Crystal record: CdZn4Se4Te (Cm)

CdZn4Se4Te was derived from MgZn4Se4Te (Cm; itself made from ZnSe by substitution) by replacing Mg by Cd.

Method
The geometry is from r2SCAN (our DFT code, 500 eV cutoff) under symmetry constraints. Values from the hybrid HSE06 (our DFT code) and PBEsol (our DFT code) follow a separate relaxation.

Computing times, on virtual CPUs of a shared AMD EPYC server
Method | k-points | One run
r2SCAN (our DFT code) | 6×6×6 | 3.4 min on 2 CPUs
PBEsol (our DFT code) | 6×6×6 | 3 min on 1 CPU
mTASK (VASP) | 6×6×6 | not given
r2SCAN+D3(BJ)-ATM (our DFT code) | 6×6×6 | 2.8 min on 1 CPU
HSE06 (our DFT code) | 4×4×4 | 3.6 min on 4 CPUs
r2SCANh+SOC (our DFT code) | 4×4×4 | 5.6 min on 16 CPUs
One run is the wall time to compute the 10-atom cell from scratch, at fixed geometry with those k-points, plus any analysis of its bands, orbitals and charges, which differs between methods. Semilocal runs correct the energies, forces and stresses of HSE06 (our DFT code) and r2SCANh+SOC (our DFT code) for a coarse k-mesh, and a single run's time leaves them out.

Spin-orbit coupling is left out of the properties listed below, though the crystal holds Te. The HSE06 k-mesh is coarse, which can put its gap about 0.05 eV off.

Properties
Property | r2SCAN | HSE06 | PBEsol
Band gap (eV) | 1.37 | 1.80 | 0.81
Formation energy (eV/atom) | −0.760 | −0.789 | −0.584
Volume per atom (Å³) | 24.98 | 25.37 | 24.49
Mean static permittivity | 10.0 | n/a | n/a
Bulk modulus (GPa) | n/a | n/a | 58

In r2SCAN the gap is direct; the valence edge is mainly Te p and Se p; the conduction edge is mainly Zn s and Se s. mTASK in the program VASP disagrees on the band gap, giving 2.42 eV.

Stability
At 0 K, r2SCAN finds no imaginary vibration at the zone centre.

Structure
{"space_group": "Cm (No. 8)", "abc_angstrom": [13.731, 4.13, 10.14], "angles": [90, 119.66, 90], "sites": [["Cd", "2a", 0.195, 0, 0.7938], ["Zn", "2a", 0.0012, 0, 0.0061], ["Zn", "2a", 0.6085, 0, 0.392], ["Zn", "2a", 0.7946, 0, 0.1934], ["Zn", "2a", 0.3988, 0, 0.612], ["Se", "2a", 0.5999, 0, 0.1436], ["Se", "2a", 0.1996, 0, 0.5354], ["Se", "2a", 0.8081, 0, 0.9616], ["Se", "2a", 0.9894, 0, 0.7556], ["Te", "2a", 0.4048, 0, 0.3564]]}